Relaxed structures: Hf2TeSe3

Sheets with different numbers of (0001) layers were taken from layered Hf2TeSe3, stacked as in the bulk. Each sheet stands free in vacuum, and its atoms and in-plane lattice relaxed.

A sheet of Hf2TeSe3 (P-3m1), 1 layer, relaxed in PBE+D3(BJ) (GPAW):
12
Lattice="7.5392 0 0 -3.7696 6.5291 0 0 0 16.7331" pbc="T T F"
Te 1.885 1.088 6.486
Se 5.654 1.083 6.807
Se 0.004 4.355 6.807
Se 3.765 4.355 6.807
Hf 0 0 8.367
Hf 3.77 0 8.367
Hf -1.885 3.265 8.367
Hf 1.885 3.265 8.367
Se 0.004 2.174 9.926
Se 3.765 2.174 9.926
Se -1.885 5.446 9.926
Te 1.885 5.441 10.247

A sheet of Hf2TeSe3 (P-3m1), 2 layers, relaxed in PBE+D3(BJ) (GPAW):
24
Lattice="7.522 0 0 -3.761 6.5142 0 0 0 23.0182" pbc="T T F"
Te 1.88 1.086 6.473
Se 5.641 1.084 6.796
Se 0.002 4.344 6.796
Se 3.759 4.344 6.796
Hf 0.001 0.001 8.36
Hf 3.76 0.001 8.36
Hf -1.88 3.257 8.352
Hf 1.88 3.256 8.36
Se 0.001 2.171 9.924
Se 3.76 2.171 9.924
Se -1.88 5.43 9.924
Te 1.881 5.429 10.221
Te 1.88 1.086 12.797
Se 5.641 1.084 13.094
Se 0.001 4.344 13.094
Se 3.76 4.344 13.094
Hf -1.88 3.257 14.666
Hf 1.881 3.259 14.658
Hf 0.001 6.513 14.658
Hf 3.76 6.513 14.658
Se 0.002 2.17 16.222
Se 3.759 2.17 16.222
Se -1.88 5.43 16.222
Te 1.881 5.429 16.545
